Relaxed structures: CdS

In CdS, one Cd atom in 16 was replaced by Al, Mn or In. All runs used one cell of 32 atoms, in which the atoms and the lattice relaxed.

CdS (Fm-3m), relaxed in LDA (Quantum ESPRESSO):
{"group": "Fm-3m", "cell": {"a": 5.34}, "sites": [["Cd", "4a", 0, 0, 0], ["S", "4b", 0, 0, 0.5]]}

Al substituting for Cd in CdS (Fm-3m), 1 in 16, relaxed in LDA (Quantum ESPRESSO):
{"group": "Im-3m", "cell": {"a": 10.648}, "sites": [["Al", "2a", 0, 0, 0], ["Cd", "6b", 0, 0, 0.5], ["Cd", "24h", 0, 0.2495, 0.2495], ["S", "8c", 0.25, 0.25, 0.25], ["S", "12d", 0, 0.25, 0.5], ["S", "12e", 0, 0, 0.2324]]}

Mn substituting for Cd in CdS (Fm-3m), 1 in 16, spin-polarized, relaxed in LDA (Quantum ESPRESSO):
{"group": "Im-3m", "cell": {"a": 10.643}, "sites": [["Cd", "6b", 0, 0, 0.5], ["Cd", "24h", 0, 0.2493, 0.2493], ["Mn", "2a", 0, 0, 0], ["S", "8c", 0.25, 0.25, 0.25], ["S", "12d", 0, 0.25, 0.5], ["S", "12e", 0, 0, 0.2396]]}

In substituting for Cd in CdS (Fm-3m), 1 in 16, relaxed in LDA (Quantum ESPRESSO):
{"group": "Im-3m", "cell": {"a": 10.694}, "sites": [["Cd", "6b", 0, 0, 0.5], ["Cd", "24h", 0, 0.2508, 0.2508], ["In", "2a", 0, 0, 0], ["S", "8c", 0.25, 0.25, 0.25], ["S", "12d", 0, 0.25, 0.5], ["S", "12e", 0, 0, 0.2473]]}
